Relaxed structures: TaPbPCl

In a sheet of TaPbPCl, every Ta atom was replaced by V, Nb or Sb. Each began in the structure of TaPbPCl, and the atoms and the in-plane lattice relaxed within its symmetry.

A sheet of TaPbPCl, relaxed in PBE (VASP):
4
Lattice="3.353 0 0 -1.6765 2.9038 0 0 0 18.9559" pbc="T T F"
Cl 0 0 6.498
Ta 0 1.936 8.206
P 0 0 9.743
Pb 0 0 12.461

A sheet of VPbPCl, relaxed in PBE (VASP):
4
Lattice="3.2598 0 0 -1.6299 2.8231 0 0 0 18.7426" pbc="T T F"
Cl 0 0 6.559
V 0 1.882 8.118
P 0 0 9.571
Pb 0 0 12.297

A sheet of NbPbPCl, relaxed in PBE (VASP):
4
Lattice="3.3588 0 0 -1.6794 2.9088 0 0 0 18.9351" pbc="T T F"
Cl 0 0 6.509
Nb 0 1.939 8.194
P 0 0 9.743
Pb 0 0 12.452

A sheet of SbPbPCl, relaxed in PBE (VASP):
4
Lattice="3.8091 0 0 -1.9046 3.2988 0 0 0 18.3445" pbc="T T F"
Cl 0 0 6.1
Sb 0 2.199 8.031
P 0 0 9.519
Pb 0 0 12.164

A sheet of VPbPCl, held on the lattice of TaPbPCl, relaxed in PBE (VASP):
4
Lattice="3.3524 0 0 -1.6762 2.9033 0 0 0 18.9559" pbc="T T F"
Cl 0 0 6.682
V 0 1.936 8.222
P 0 0 9.646
Pb 0 0 12.358
